Crystal record: Sr2Ru2NiIrAs4 (C222)

Sr2Ru2NiIrAs4 was modelled from SrRuNiAs2 (I-4m2) by replacing 50% of the Ni by Ir in an ordered pattern.

Structure relaxed by r2SCAN in our DFT code. Relaxed separately: the hybrid HSE06 (our DFT code), PBEsol (our DFT code) and the hybrid HISS+SOC (our DFT code).

Computing times, on virtual CPUs of a shared AMD EPYC server
Method | k-points | One run
r2SCAN (our DFT code) | 6×5×6 | 1.8 min on 1 CPU
r2SCAN (VASP) | 6×5×6 | not given
PBEsol (our DFT code) | 6×5×6 | 61 s on 1 CPU
rMS-RPBEl (VASP) | 6×5×6 | not given
MS2 (VASP) | 6×5×6 | not given
HSE06 (our DFT code) | 6×5×6 | 81 s on 8 CPUs
HISS+SOC (our DFT code) | 6×5×6 | 5.4 min on 16 CPUs
PBEsol+DMFT (w2dynamics) | 6×6×6 | not given
One run is the wall time to compute the 10-atom cell from scratch, at fixed geometry with those k-points, plus any analysis of its bands, orbitals and charges, which differs between methods. DMFT's k-points and times are for primitive cells, which can have fewer atoms, and one run covers its bands and all the iterations of its loop.

The properties listed below are for a state with no moment on Ni. HSE06 tends to make a metal's bands too wide and its moments too large, so a GGA is often nearer to measurement. HISS+SOC tends to make a metal's bands too wide and its moments too large, so a GGA is often nearer to measurement. HISS is a doubly range-separated hybrid on PBE, with exact exchange only at middle range. The density of states is a broadened average over interpolated bands, and can be 20% or more from the value at the Fermi level itself.

{"space_group": "C222 (No. 21)", "abc_angstrom": [5.714, 12.049, 5.721], "angles": [90, 90, 90], "sites": [["Ir", "2a", 0, 0, 0], ["Ni", "2c", 0, 0.5, 0.5], ["As", "8l", 0.2553, 0.1092, 0.2549], ["Sr", "4k", 0.25, 0.75, 0.2472], ["Ru", "2b", 0, 0.5, 0], ["Ru", "2d", 0, 0, 0.5]]}

At 0 K, r2SCAN finds no imaginary vibration at the zone centre.

Property | r2SCAN | HSE06 | PBEsol | HISS+SOC
Formation energy (eV/atom) | −0.740 | −0.757 | −0.645 | n/a
Volume per atom (Å³) | 19.69 | 19.42 | 19.06 | 19.27
Bulk modulus (GPa) | n/a | 86 | 87 | n/a
Density of states within 0.4 eV of E_F (states/eV per atom) | 0.52 | 0.39 | 0.56 | 0.33
Shear modulus (GPa) | n/a | 38 | 36 | n/a
Debye temperature from elasticity (K) | n/a | 272 | 264 | n/a

It has no band gap in r2SCAN. It has none in HSE06 or HISS+SOC either. Dynamical mean-field theory (PBEsol+DMFT in w2dynamics; U = 8.5 eV and J = 0.93 eV on Ni d; U = 4.7 eV and J = 0.62 eV on Ru d; a static U of 2 eV on As p) describes the paramagnet at 600 K. Such results depend on U and J, and some true Mott insulators stay metals. The paramagnet is a Fermi liquid. It has a mass enhancement of 1.1 and no large unscreened d moment.